Computed properties of Co2CuPt (Pmm2)

Co2CuPt was derived from Ru2RhPt (Pmm2; itself made from Ru by substitution) by replacing Rh by Cu, then replacing Ru by Co.

VASP relaxed the cell in PBEsol, with PBE PAW potentials (Co, Cu, Pt), a 500 eV cutoff, Gaussian smearing of 0.1 eV. A copy was also relaxed with the machine-learned potential MACE-MPA-0.

Computing times, on virtual CPUs of a shared server
Method | k-points | One run
PBEsol (VASP) | 14×9×8 | 2.3 min on 2 CPUs
MACE-MPA-0 | n/a | under 1 s on 1 CPU
One run is the wall time to compute the 4-atom cell from scratch, at fixed geometry with those k-points, plus any analysis of its bands, orbitals and charges, which differs between methods.

The density of states is a broadened average over interpolated bands, and can be 20% or more from the value at the Fermi level itself. Bulk Co2CuPt (Co2CuPt) was computed with parallel spins. At its relaxed geometry under PBEsol, the lower of two antiparallel starts ends about 60 meV per magnetic atom higher, and no other order was tried.

The crystal is orthorhombic (Pmm2). Its primitive cell in fractional coordinates:
a, b, c = 2.643, 4.178, 4.361 Å; α, β, γ = 90°, 90°, 90°
Co 0.5 0.5 0.6798
Co 0 0.5 0.1613
Cu 0 0 0.8292
Pt 0.5 0 0.3296

Property | Method and value
Formation energy (eV/atom) | PBEsol gives 0.057, MACE-MPA-0 gives 0.036
Spin moment per atom (μB) | PBEsol gives 0.96
Volume per atom (Å³) | PBEsol gives 12.04, MACE-MPA-0 gives 12.56
Bulk modulus (GPa) | MACE-MPA-0 gives 194
Density of states within 0.4 eV of E_F (states/eV per atom) | PBEsol gives 1.10

It has no band gap in PBEsol, and the states at the Fermi level are mainly Co d.

At 0 K, MACE-MPA-0 finds no imaginary vibration in a supercell of 64 atoms. In PBEsol it is unstable against its elements.